Computed properties of V5Cr (P63/mmc)

The starting structure is a calculated one from the Open Quantum Materials Database.

Method
We optimised the atoms and lattice with plane-wave r2SCAN in our DFT code, keeping the symmetry. We then ran the hybrid HSE06 (our DFT code) on the result. For comparison we relaxed it with PBEsol (our DFT code) and the machine-learned potential SevenNet-0.

Computing times, on virtual CPUs of a shared AMD EPYC server
Method | k-points | One run
r2SCAN (our DFT code) | 8×8×5 | 57 s on 1 CPU
r2SCAN (VASP) | 8×8×5 | not given
PBEsol (our DFT code) | 8×8×5 | 33 s on 1 CPU
r2SCAN+rVV10 (our DFT code) | 8×8×5 | 40 s on 1 CPU
HSE06 (our DFT code) | 8×8×5 | 99 s on 8 CPUs
HSE12s (our DFT code) | 8×8×5 | 64 s on 8 CPUs
SevenNet-0 | n/a | under 1 s on 1 CPU
One run is the wall time to compute the 12-atom cell from scratch, at fixed geometry with those k-points, plus any analysis of its bands, orbitals and charges, which differs between methods.

The properties listed below are for a state with no moment on Cr. HSE06 tends to make a metal's bands too wide and its moments too large, so a GGA is often nearer to measurement. The density of states is a broadened average over interpolated bands, and can be 20% or more from the value at the Fermi level itself.

Structure
The crystal is hexagonal (P63/mmc). Its primitive cell in fractional coordinates:
a, b, c = 4.953, 4.953, 7.512 Å; α, β, γ = 90°, 90°, 120°
V 0.3333 0.6667 0.0618
V 0.6667 0.3333 0.9382
V 0.6667 0.3333 0.5618
V 0.3333 0.6667 0.4382
V 0.8306 0.6612 0.25
V 0.1694 0.3388 0.75
V 0.1694 0.8306 0.75
V 0.8306 0.1694 0.25
V 0.3388 0.1694 0.25
V 0.6612 0.8306 0.75
Cr 0 0 0
Cr 0 0 0.5

Properties
Property | r2SCAN | HSE06 | PBEsol | SevenNet-0
Formation energy (eV/atom) | 0.089 | n/a | 0.056 | 0.035
Volume per atom (Å³) | 13.30 | n/a | 13.04 | 13.41
Bulk modulus (GPa) | n/a | n/a | 204 | 209
Density of states within 0.4 eV of E_F (states/eV per atom) | 0.63 | 0.39 | 0.73 | n/a
Shear modulus (GPa) | n/a | n/a | 77 | 33
Debye temperature from elasticity (K) | n/a | n/a | 488 | 323
Highest phonon at Γ (cm⁻¹) | n/a | n/a | 433 | 356

It has no band gap in r2SCAN, and the states at the Fermi level are mainly V d. It has none in HSE06 or HSE12s either.

Stability
At 0 K, PBEsol finds no imaginary vibration at the zone centre. In r2SCAN it is unstable against its elements.